Crystal record: SrPbZrNbO6 (P2/m)

This crystal was built from Sr2HfSnO6 (P4/m; itself made from SrHfO3 by substitution) by replacing Hf by Zr, then replacing Sn by Nb, then replacing 50% of the Sr by Pb in an ordered pattern.

We optimised the atoms and lattice with plane-wave PBEsol in GPAW, keeping the symmetry. For comparison we relaxed it with the machine-learned potential MACE-MPA-0.

Computing times, on virtual CPUs of a shared server
Method | k-points | One run
PBEsol (GPAW) | 6×6×8 | 4.7 min on 8 CPUs
revTPSS (VASP) | 6×6×8 | not given
MACE-MPA-0 | n/a | under 1 s on 1 CPU
One run is the wall time to compute the 10-atom cell from scratch, at fixed geometry with those k-points, plus any analysis of its bands, orbitals and charges, which differs between methods.

A machine-learned potential finds that this structure, once disturbed, distorts and gains at least 7 meV per atom. The density of states is a broadened average over interpolated bands, and can be 20% or more from the value at the Fermi level itself.

The crystal is monoclinic (P2/m). Its primitive cell in extended XYZ format, in Å:
10
Lattice="-3.9929 0 -4.0233 4.0303 0 -4.0605 0 -4.1222 0" pbc="T T T"
O -2.027 -2.061 -3.625
O -0.332 -2.061 -6.105
O 0 0 0
O 0.019 0 -4.042
O 0.369 -2.061 -1.979
O 2.064 -2.061 -4.459
Pb 2.015 0 -2.03
Sr -1.996 0 -2.012
Nb 0 -2.061 0
Zr 0.019 -2.061 -4.042

Property | PBEsol | MACE-MPA-0
Formation energy (eV/atom) | −2.706 | −2.723
Volume per atom (Å³) | 13.37 | 14.12
Bulk modulus (GPa) | n/a | 143
Density of states within 0.4 eV of E_F (states/eV per atom) | 0.28 | n/a

It has no band gap in PBEsol.

At 0 K, MACE-MPA-0 finds it unstable, with imaginary vibration at the zone centre (down to 86i cm⁻¹).